Crystal record: Hf3Rh2CuGaAl2 (Amm2)

The starting structure is a calculated one from the Open Quantum Materials Database.

Structure relaxed by r2SCAN in our DFT code. Also run on that structure: the hybrid HISS (our DFT code). Relaxed separately: PBEsol (our DFT code) and the machine-learned potential PET-OMAD-S.

Computing times, on virtual CPUs of a shared AMD EPYC server
Method | k-points | One run
r2SCAN (our DFT code) | 10×5×5 | 2.1 min on 1 CPU
r2SCAN (GPAW) | 10×5×5 | not given
PBEsol (our DFT code) | 10×5×5 | 1.7 min on 1 CPU
r2SCAN+SOC (our DFT code) | 10×5×5 | 4.3 min on 2 CPUs
HSE06 (our DFT code) | 10×5×5 | 4.1 min on 8 CPUs
HISS (our DFT code) | 10×5×5 | 3.3 min on 8 CPUs
PET-OMAD-S | n/a | under 1 s on 1 CPU
One run is the wall time to compute the 9-atom cell from scratch, at fixed geometry with those k-points, plus any analysis of its bands, orbitals and charges, which differs between methods.

HISS tends to make a metal's bands too wide and its moments too large, so a GGA is often nearer to measurement. HISS is a doubly range-separated hybrid on PBE, with exact exchange only at middle range. The density of states is a broadened average over interpolated bands, and can be 20% or more from the value at the Fermi level itself.

Formation energy (eV/atom): r2SCAN gives −0.763, PBEsol gives −0.717, PET-OMAD-S gives −0.700
Volume per atom (Å³): r2SCAN gives 16.47, PBEsol gives 16.24, PET-OMAD-S gives 16.24
Bulk modulus (GPa): PBEsol gives 160, PET-OMAD-S gives 142
Density of states at E_F (states/eV per atom): r2SCAN gives 0.23, PBEsol gives 0.27, HISS gives 0.16
Shear modulus (GPa): PBEsol gives 76, PET-OMAD-S gives 58
Debye temperature from elasticity (K): PBEsol gives 352, PET-OMAD-S gives 308
Highest phonon at Γ (cm⁻¹): PBEsol gives 308, PET-OMAD-S gives 302

It has no band gap in r2SCAN, and the states at the Fermi level are mainly Hf d and Rh d. It has none in HSE06 or HISS either.

At 0 K, PBEsol finds no imaginary vibration at the zone centre.

The crystal is orthorhombic, Amm2 (No. 38), with a = 3.311 Å, b = 12.425 Å, c = 7.208 Å. Its sites are Al 4e (1/2, 0.1288, 0.273); Cu 2a (0, 0, 0.404); Ga 2b (1/2, 0, 0.665); Rh 4e (1/2, 0.3313, 0.406); Hf 2a (0, 0, 0.003), 4d (0, 0.3024, 0.103).